Computed properties of Ni2Nb4S8Te3Se (P1)

This crystal was built from NiNb2S4Se2 (C2/m) by replacing 75% of the Se by Te in an ordered pattern.

We optimised the atoms and lattice with plane-wave r2SCAN+D3(BJ) in our DFT code. For comparison we relaxed it with rVV10 (our DFT code).

Computing times, on virtual CPUs of a shared AMD EPYC server
Method | k-points | One run
r2SCAN+D3(BJ) (our DFT code) | 6×5×4 | 4.1 min on 2 CPUs
r2SCAN+D3(BJ) (GPAW) | 6×5×4 | not given
rVV10 (our DFT code) | 6×5×4 | 2.9 min on 2 CPUs
r2SCAN (our DFT code) | 6×5×4 | 2.1 min on 2 CPUs
HISS+SOC (our DFT code) | 6×5×4 | 20 min on 16 CPUs
One run is the wall time to compute the 18-atom cell from scratch, at fixed geometry with those k-points, plus any analysis of its bands, orbitals and charges, which differs between methods.

The properties listed below are for a state with no moment on Ni. The formation energy's elemental references include the S8 molecule.

The crystal is triclinic (P1). Its primitive cell in POSCAR format:
Ni2Nb4S8Te3Se
1.0
2.7365 1.6658 5.6977
-0.0011 6.685 -0.0061
-7.1658 -1.6752 5.6167
S Ni Te Se Nb
8 2 3 1 4
Direct
0.7251 0.039 0.8821
0.7384 0.5363 0.8849
0.2627 0.9622 0.1118
0.2711 0.4618 0.1175
0.7974 0.9386 0.5497
0.8006 0.4367 0.5513
0.2088 0.0602 0.4497
0.2088 0.5612 0.4511
0.9975 0.9984 0.9931
0.0027 0.5006 0.0027
0.7292 0.6284 0.2457
0.7315 0.126 0.2379
0.274 0.3732 0.7595
0.238 0.8804 0.7587
0.0669 0.8055 0.2914
0.0676 0.3066 0.2922
0.9412 0.1898 0.7107
0.9385 0.6954 0.7101

Method | Formation energy (eV/atom) | Volume per atom (Å³) | Bulk modulus (GPa) | Shear modulus (GPa)
r2SCAN+D3(BJ) | −0.868 | 20.88 | n/a | n/a
rVV10 | −0.763 | 21.65 | 39 | 18

It has no band gap in r2SCAN+D3(BJ).

At 0 K, rVV10 finds no imaginary vibration at the zone centre.